Relaxed structures: CaSiO3

In CaSiO3, one Ca atom in 6 (site 2 of 2) was replaced by Mg, Ba or Lu. All runs used one cell of 30 atoms, in which the atoms and the lattice relaxed.

CaSiO3 (C2/c), relaxed in r2SCAN+D3(BJ):
{"group": "C2/c", "cell": {"a": 11.744, "b": 6.807, "c": 10.489, "beta": 111.21}, "sites": [["Ca", "4c", 0.25, 0.25, 0], ["Ca", "8f", 0.0864, 0.2419, 0.499], ["O", "4e", 0, 0.3571, 0.25], ["O", "8f", 0.05, 0.0549, 0.8951], ["O", "8f", 0.1123, 0.3054, 0.748], ["O", "8f", 0.1276, 0.4045, 0.0955], ["O", "8f", 0.2299, 0.3985, 0.3879], ["Si", "4e", 0, 0.1581, 0.75], ["Si", "8f", 0.1286, 0.4525, 0.2448]]}

Mg substituting for Ca (site 2 of 2) in CaSiO3 (C2/c), 1 in 6, relaxed in r2SCAN (doubtful: the result may have an error that comes from the set-up or the analysis):
30
Lattice="5.7912 -3.3486 -0.0851 5.8738 3.4909 -0.0337 -3.8609 0.0274 9.811" pbc="T T T"
Ca 4.766 -1.692 -0.05
Ca 2.921 1.681 0.019
O 7.011 -0.472 0.837
O 10.485 -0.273 0.887
O 2.764 -0.696 1.154
Si 6.488 -0.166 2.315
O 6.188 1.478 2.341
O 5.024 -0.934 2.402
Si 4.821 2.408 2.404
Si 3.475 -0.366 2.541
O 3.587 1.297 2.551
O 7.268 -0.379 3.669
O 4.87 3.175 3.792
O 3 -0.818 4.007
Ca 6.87 1.724 4.782
Mg 4.626 -2.075 4.883
Ca 2.978 1.845 4.893
O 5.011 0.833 5.78
O 3.087 -2.959 5.935
O 0.558 0.832 5.926
O 1.587 -1.23 7.15
Si 4.41 0.506 7.215
O 2.832 1.083 7.183
Si 2.941 -2.175 7.315
Si 1.306 0.415 7.27
O 4.226 -1.136 7.385
O 5.004 1.027 8.589
O 2.866 -2.873 8.742
O 0.812 0.666 8.77
Ca 3.04 1.875 9.733

Mg substituting for Ca (site 2 of 2) in CaSiO3 (C2/c), 1 in 6, relaxed in PBEsol (doubtful: the result may have an error that comes from the set-up or the analysis):
30
Lattice="5.7785 -3.3486 -0.0878 5.8598 3.4889 -0.0337 -3.8546 0.0321 9.795" pbc="T T T"
Ca 4.758 -1.693 -0.052
Ca 2.906 1.636 0.037
O 6.999 -0.483 0.821
O 10.428 -0.267 0.872
O 2.765 -0.692 1.128
Si 6.484 -0.166 2.306
O 6.182 1.486 2.312
O 5.018 -0.954 2.414
Si 4.802 2.41 2.394
Si 3.462 -0.375 2.536
O 3.562 1.295 2.555
O 7.267 -0.358 3.671
O 4.866 3.161 3.801
O 2.976 -0.835 4.001
Ca 6.846 1.72 4.771
Mg 4.616 -2.05 4.852
Ca 2.982 1.862 4.891
O 4.995 0.801 5.745
O 3.096 -2.952 5.922
O 0.55 0.853 5.906
O 1.57 -1.231 7.122
Si 4.405 0.514 7.203
O 2.823 1.102 7.164
Si 2.934 -2.172 7.311
Si 1.294 0.423 7.256
O 4.225 -1.131 7.424
O 4.997 1.084 8.565
O 2.84 -2.878 8.743
O 0.814 0.665 8.771
Ca 3.04 1.865 9.703

Mg substituting for Ca (site 2 of 2) in CaSiO3 (C2/c), 1 in 6, relaxed in r2SCAN+D3(BJ) (doubtful: the result may have an error that comes from the set-up or the analysis):
30
Lattice="5.7615 -3.3257 -0.0806 5.8402 3.461 -0.0369 -3.839 0.0182 9.7921" pbc="T T T"
Ca 4.756 -1.672 -0.047
Ca 2.903 1.658 0.023
O 6.953 -0.492 0.83
O 10.428 -0.263 0.889
O 2.742 -0.694 1.147
Si 6.451 -0.178 2.313
O 6.159 1.464 2.331
O 4.987 -0.943 2.422
Si 4.798 2.399 2.399
Si 3.442 -0.365 2.538
O 3.56 1.294 2.54
O 7.237 -0.388 3.66
O 4.856 3.154 3.792
O 2.962 -0.796 4.006
Ca 6.827 1.707 4.77
Mg 4.61 -2.033 4.874
Ca 2.958 1.807 4.881
O 4.99 0.775 5.753
O 3.075 -2.948 5.916
O 0.562 0.839 5.915
O 1.572 -1.232 7.136
Si 4.401 0.484 7.2
O 2.829 1.072 7.17
Si 2.922 -2.182 7.302
Si 1.303 0.412 7.257
O 4.21 -1.151 7.389
O 4.995 1.015 8.567
O 2.84 -2.88 8.725
O 0.821 0.664 8.761
Ca 3.012 1.836 9.707

Mg substituting for Ca (site 2 of 2) in CaSiO3 (C2/c), 1 in 6, relaxed in HSE06 (doubtful: the result may have an error that comes from the set-up or the analysis):
30
Lattice="5.8049 -3.3664 -0.0931 5.8969 3.525 -0.0276 -3.8748 0.0426 9.8248" pbc="T T T"
Ca 4.753 -1.717 -0.059
Ca 2.929 1.681 0.024
O 7.079 -0.437 0.856
O 10.506 -0.288 0.883
O 2.782 -0.679 1.159
Si 6.519 -0.144 2.317
O 6.207 1.499 2.348
O 5.056 -0.918 2.362
Si 4.834 2.415 2.408
Si 3.508 -0.367 2.543
O 3.611 1.297 2.582
O 7.272 -0.358 3.685
O 4.879 3.2 3.786
O 3.044 -0.861 3.994
Ca 6.895 1.746 4.793
Mg 4.63 -2.116 4.873
Ca 2.998 1.908 4.911
O 5.011 0.894 5.805
O 0.543 0.834 5.933
O 3.111 -2.95 5.958
O 1.597 -1.218 7.141
Si 4.401 0.546 7.227
O 2.817 1.106 7.182
Si 2.955 -2.149 7.327
Si 1.299 0.423 7.272
O 4.228 -1.096 7.407
O 4.991 1.084 8.595
O 2.87 -2.849 8.752
O 0.798 0.661 8.769
Ca 3.07 1.929 9.758

Ba substituting for Ca (site 2 of 2) in CaSiO3 (C2/c), 1 in 6, relaxed in r2SCAN:
30
Lattice="5.9713 -3.5708 0.004 5.9064 3.4591 -0.0234 -3.8473 -0.0032 9.977" pbc="T T T"
Ca 4.915 -1.899 0.07
O 7.071 -0.719 0.891
O 2.824 -0.88 1.049
O 4.977 3.14 1.136
Si 6.548 -0.349 2.35
O 3.612 1.272 2.263
O 4.99 -0.967 2.428
Si 3.419 -0.368 2.424
O 6.301 1.292 2.366
Si 4.943 2.246 2.444
O 7.272 -0.703 3.729
O 2.789 -0.624 3.873
O 4.909 2.753 3.957
Ba 5.063 -1.908 4.946
Ca 1.057 -1.784 4.987
Ca 2.941 1.782 5.006
O 8.761 0.299 6.125
O 1.087 0.544 6.094
O 5.171 0.668 6.064
O 4.321 -1.404 7.483
Si 4.616 0.248 7.502
Si 2.996 -2.425 7.563
Si 1.576 0.279 7.594
O 3.108 0.935 7.635
O 1.72 -1.372 7.699
O 5.345 0.488 8.887
O 3.12 -3.166 8.959
O 0.896 0.76 8.95
Ca 5.074 -1.75 9.918
Ca 3.049 1.828 9.948

Ba substituting for Ca (site 2 of 2) in CaSiO3 (C2/c), 1 in 6, relaxed in PBEsol:
30
Lattice="5.9566 -3.5655 0.0016 5.8911 3.4528 -0.0258 -3.8416 -0.003 9.9462" pbc="T T T"
Ca 4.908 -1.897 0.072
O 7.057 -0.711 0.873
O 2.813 -0.913 1.035
O 4.965 3.127 1.114
O 3.583 1.266 2.244
Si 6.538 -0.355 2.346
O 4.979 -0.987 2.419
Si 3.401 -0.384 2.414
O 6.295 1.296 2.379
Si 4.921 2.242 2.439
O 7.256 -0.718 3.734
O 2.781 -0.633 3.877
O 4.878 2.76 3.956
Ba 5.044 -1.9 4.929
Ca 1.053 -1.778 4.969
Ca 2.93 1.781 4.992
O 5.159 0.666 6.018
O 8.734 0.296 6.086
O 1.081 0.553 6.057
Si 2.983 -2.424 7.536
O 4.319 -1.409 7.452
Si 4.613 0.251 7.468
Si 1.567 0.289 7.567
O 3.106 0.955 7.613
O 1.697 -1.371 7.672
O 3.107 -3.158 8.945
O 5.355 0.476 8.858
O 0.889 0.774 8.932
Ca 5.066 -1.721 9.876
Ca 3.016 1.833 9.921

Ba substituting for Ca (site 2 of 2) in CaSiO3 (C2/c), 1 in 6, relaxed in r2SCAN+D3(BJ):
30
Lattice="5.9387 -3.5482 0.0025 5.8741 3.4371 -0.023 -3.8271 -0.0005 9.9622" pbc="T T T"
Ca 4.889 -1.871 0.066
O 7.033 -0.71 0.882
O 2.803 -0.866 1.043
O 4.952 3.132 1.131
Si 6.519 -0.347 2.346
O 3.586 1.276 2.264
O 4.963 -0.963 2.424
Si 3.394 -0.363 2.42
O 6.276 1.292 2.364
Si 4.919 2.245 2.441
O 7.243 -0.703 3.722
O 2.768 -0.618 3.87
O 4.888 2.744 3.955
Ba 5.032 -1.886 4.938
Ca 1.051 -1.767 4.98
Ca 2.93 1.765 5
O 8.717 0.284 6.114
O 1.068 0.538 6.083
O 5.145 0.672 6.055
Si 2.982 -2.42 7.55
O 4.304 -1.398 7.473
Si 4.592 0.253 7.492
Si 1.558 0.275 7.58
O 3.085 0.937 7.616
O 1.704 -1.374 7.679
O 3.107 -3.154 8.948
O 5.309 0.497 8.88
O 0.886 0.743 8.944
Ca 5.042 -1.746 9.905
Ca 3.033 1.803 9.932

Ba substituting for Ca (site 2 of 2) in CaSiO3 (C2/c), 1 in 6, relaxed in HSE06:
30
Lattice="5.9897 -3.5888 0.0072 5.9259 3.4788 -0.0219 -3.8556 -0.0062 9.9765" pbc="T T T"
Ca 4.929 -1.937 0.079
O 7.094 -0.73 0.908
O 2.843 -0.9 1.053
O 4.991 3.133 1.142
O 3.628 1.259 2.263
O 5.007 -0.978 2.434
Si 3.436 -0.382 2.425
Si 6.56 -0.354 2.357
O 6.31 1.286 2.374
Si 4.952 2.238 2.448
O 7.278 -0.706 3.739
O 2.806 -0.643 3.869
O 4.913 2.765 3.952
Ba 5.084 -1.927 4.95
Ca 6.989 1.681 4.963
Ca 2.939 1.813 5.009
O 8.784 0.328 6.131
O 1.106 0.557 6.098
O 5.195 0.659 6.065
O 4.332 -1.407 7.477
Si 4.636 0.243 7.498
Si 3.004 -2.416 7.565
Si 1.597 0.293 7.596
O 3.134 0.938 7.639
O 1.735 -1.358 7.714
O 5.375 0.474 8.878
O 0.913 0.796 8.938
O 3.127 -3.167 8.955
Ca 5.102 -1.742 9.917
Ca 3.059 1.862 9.949

Lu substituting for Ca (site 2 of 2) in CaSiO3 (C2/c), 1 in 6, relaxed in r2SCAN:
30
Lattice="5.8872 -3.3877 0.0014 5.9081 3.4238 0.0032 -3.8006 -0.0091 9.8026" pbc="T T T"
Ca 2.951 1.679 0.011
O 7.037 -0.641 0.975
O 4.927 2.972 0.997
O 2.744 -0.596 1.131
Si 6.477 -0.334 2.435
O 4.927 -0.975 2.484
Si 3.399 -0.298 2.547
O 6.283 1.325 2.521
Si 4.972 2.36 2.461
O 3.643 1.359 2.602
O -0.848 -0.249 3.834
O 6.99 -0.762 3.901
O 2.939 -0.679 4.048
Lu 5.019 -1.738 4.896
Ca 6.953 1.719 4.897
Ca 2.961 1.778 4.921
O 5.119 0.599 5.766
O 3.179 -2.972 5.86
O 0.755 0.72 6.013
Si 3.071 -2.314 7.319
O 1.727 -1.326 7.253
O 4.396 -1.292 7.298
Si 4.574 0.371 7.271
O 3.014 0.984 7.258
Si 1.483 0.323 7.388
O 5.175 0.771 8.686
O 3.069 -2.991 8.753
O 0.981 0.588 8.878
Ca 1.063 -1.783 9.801
Ca 3.145 1.783 9.802

Lu substituting for Ca (site 2 of 2) in CaSiO3 (C2/c), 1 in 6, relaxed in PBEsol:
30
Lattice="5.8644 -3.3766 -0.0003 5.8835 3.4096 0.0009 -3.7886 -0.0091 9.8048" pbc="T T T"
Ca 2.938 1.667 0.01
O 7.009 -0.65 0.962
O 4.902 2.964 0.979
O 2.734 -0.596 1.11
Si 6.46 -0.341 2.436
O 4.906 -0.995 2.495
Si 3.373 -0.303 2.545
O 6.276 1.328 2.514
Si 4.951 2.36 2.456
O 3.61 1.364 2.604
O -0.839 -0.243 3.846
O 6.968 -0.758 3.917
O 2.917 -0.679 4.058
Lu 4.991 -1.721 4.894
Ca 6.913 1.722 4.894
Ca 2.949 1.763 4.922
O 3.166 -2.968 5.844
O 5.102 0.596 5.754
O 0.745 0.72 5.999
O 1.699 -1.334 7.249
Si 3.056 -2.319 7.317
O 4.395 -1.299 7.298
Si 4.564 0.374 7.273
O 2.999 1 7.255
Si 1.465 0.325 7.389
O 5.153 0.769 8.704
O 3.053 -2.987 8.765
O 0.974 0.586 8.891
Ca 1.062 -1.774 9.802
Ca 3.127 1.769 9.801

Lu substituting for Ca (site 2 of 2) in CaSiO3 (C2/c), 1 in 6, relaxed in r2SCAN+D3(BJ):
30
Lattice="5.855 -3.3712 0.0018 5.8745 3.4048 0.0034 -3.7789 -0.0086 9.7815" pbc="T T T"
Ca 4.841 -1.756 0.003
Ca 2.936 1.676 0.009
O 6.992 -0.64 0.962
O 4.9 2.963 0.992
O 2.727 -0.601 1.122
Si 6.447 -0.336 2.428
O 4.899 -0.978 2.483
Si 3.373 -0.3 2.539
O 6.256 1.32 2.513
Si 4.944 2.352 2.454
O 3.615 1.355 2.589
O -0.844 -0.249 3.832
O 6.958 -0.762 3.894
O 2.92 -0.671 4.044
Lu 4.988 -1.723 4.885
Ca 6.914 1.71 4.886
Ca 2.947 1.761 4.911
O 3.156 -2.96 5.844
O 5.092 0.596 5.751
O 0.752 0.718 5.997
O 1.71 -1.323 7.242
O 3 0.985 7.249
Si 3.052 -2.31 7.305
O 4.378 -1.291 7.284
Si 4.557 0.369 7.258
Si 1.471 0.325 7.374
O 3.053 -2.982 8.739
O 5.154 0.761 8.675
O 0.975 0.59 8.864
Ca 3.122 1.765 9.78

Lu substituting for Ca (site 2 of 2) in CaSiO3 (C2/c), 1 in 6, relaxed in HSE06:
30
Lattice="5.9129 -3.4032 0.003 5.935 3.4414 0.0033 -3.8161 -0.0119 9.8145" pbc="T T T"
Ca 2.963 1.677 0.015
O 7.079 -0.645 0.992
O 4.945 2.973 1.005
O 2.756 -0.58 1.145
Si 6.499 -0.332 2.438
O 4.95 -0.97 2.478
O 6.305 1.325 2.524
Si 4.997 2.362 2.467
Si 3.425 -0.292 2.554
O 3.673 1.362 2.625
O -0.837 -0.254 3.831
O 7.011 -0.765 3.901
O 2.956 -0.692 4.042
Lu 5.047 -1.756 4.904
Ca 6.98 1.732 4.902
Ca 2.962 1.797 4.931
O 5.144 0.603 5.787
O 3.203 -2.984 5.876
O 0.764 0.718 6.024
Si 3.086 -2.315 7.327
O 1.744 -1.33 7.251
O 4.408 -1.291 7.312
Si 4.585 0.37 7.28
O 3.024 0.978 7.262
Si 1.495 0.317 7.395
O 5.186 0.784 8.689
O 3.078 -2.998 8.757
O 0.983 0.579 8.877
Ca 1.061 -1.812 9.81
Ca 3.172 1.807 9.817
